Relaxed structures: RbK2Ag3C6

In RbK2Ag3C6, every Rb atom was replaced by Na or Cs. Each began in the structure of RbK2Ag3C6, and the atoms and the lattice relaxed within its symmetry.

RbK2Ag3C6 (C2/m), relaxed in HSE06 (VASP):
{"group": "C2/m", "cell": {"a": 12.306, "b": 6.234, "c": 8.179, "beta": 100.26}, "sites": [["Ag", "2c", 0, 0, 0.5], ["Ag", "4i", 0.1636, 0.5, 0.8271], ["C", "4i", 0.038, 0.5, 0.9596], ["C", "4i", 0.1313, 0, 0.3792], ["C", "4i", 0.2097, 0, 0.3029], ["K", "4i", 0.1666, 0.5, 0.3327], ["Rb", "2a", 0, 0, 0]]}

RbK2Ag3C6 (C2/m), relaxed in PBEsol (VASP):
{"group": "C2/m", "cell": {"a": 12.137, "b": 6.109, "c": 8.053, "beta": 100.76}, "sites": [["Ag", "2c", 0, 0, 0.5], ["Ag", "4i", 0.1631, 0.5, 0.8263], ["C", "4i", 0.0386, 0.5, 0.9586], ["C", "4i", 0.1306, 0, 0.38], ["C", "4i", 0.2107, 0, 0.3027], ["K", "4i", 0.1664, 0.5, 0.3321], ["Rb", "2a", 0, 0, 0]]}

K2NaAg3C6 (C2/m), relaxed in PBEsol (VASP):
{"group": "C2/m", "cell": {"a": 11.907, "b": 5.82, "c": 7.802, "beta": 104.22}, "sites": [["Ag", "2c", 0, 0, 0.5], ["Ag", "4i", 0.1766, 0.5, 0.8531], ["C", "4i", 0.042, 0.5, 0.9654], ["C", "4i", 0.1173, 0, 0.3545], ["C", "4i", 0.1939, 0, 0.2702], ["K", "4i", 0.166, 0.5, 0.3406], ["Na", "2a", 0, 0, 0]]}

K2NaAg3C6 (C2/m), relaxed in r2SCAN (VASP):
{"group": "C2/m", "cell": {"a": 11.977, "b": 5.846, "c": 7.839, "beta": 104.39}, "sites": [["Ag", "2c", 0, 0, 0.5], ["Ag", "4i", 0.1766, 0.5, 0.853], ["C", "4i", 0.0414, 0.5, 0.9655], ["C", "4i", 0.117, 0, 0.3526], ["C", "4i", 0.1929, 0, 0.2697], ["K", "4i", 0.166, 0.5, 0.3416], ["Na", "2a", 0, 0, 0]]}

CsK2Ag3C6 (C2/m), held on the lattice of RbK2Ag3C6, relaxed in HSE06 (VASP):
{"group": "C2/m", "cell": {"a": 12.31, "b": 6.235, "c": 8.177, "beta": 100.24}, "sites": [["Ag", "2c", 0, 0, 0.5], ["Ag", "4i", 0.1599, 0.5, 0.8196], ["C", "4i", 0.0371, 0.5, 0.9579], ["C", "4i", 0.1355, 0, 0.3879], ["C", "4i", 0.2147, 0, 0.3132], ["Cs", "2a", 0, 0, 0], ["K", "4i", 0.1662, 0.5, 0.3306]]}

CsK2Ag3C6 (C2/m), held on the lattice of RbK2Ag3C6, relaxed in PBEsol (VASP):
{"group": "C2/m", "cell": {"a": 12.136, "b": 6.109, "c": 8.054, "beta": 100.77}, "sites": [["Ag", "2c", 0, 0, 0.5], ["Ag", "4i", 0.1589, 0.5, 0.8179], ["C", "4i", 0.0375, 0.5, 0.9565], ["C", "4i", 0.135, 0, 0.3891], ["C", "4i", 0.216, 0, 0.3136], ["Cs", "2a", 0, 0, 0], ["K", "4i", 0.166, 0.5, 0.3292]]}

CsK2Ag3C6 (C2/m), held on the lattice of RbK2Ag3C6, relaxed in r2SCAN (VASP):
{"group": "C2/m", "cell": {"a": 12.215, "b": 6.15, "c": 8.105, "beta": 100.76}, "sites": [["Ag", "2c", 0, 0, 0.5], ["Ag", "4i", 0.1587, 0.5, 0.8174], ["C", "4i", 0.0371, 0.5, 0.9571], ["C", "4i", 0.136, 0, 0.3898], ["C", "4i", 0.2161, 0, 0.3151], ["Cs", "2a", 0, 0, 0], ["K", "4i", 0.1661, 0.5, 0.3282]]}
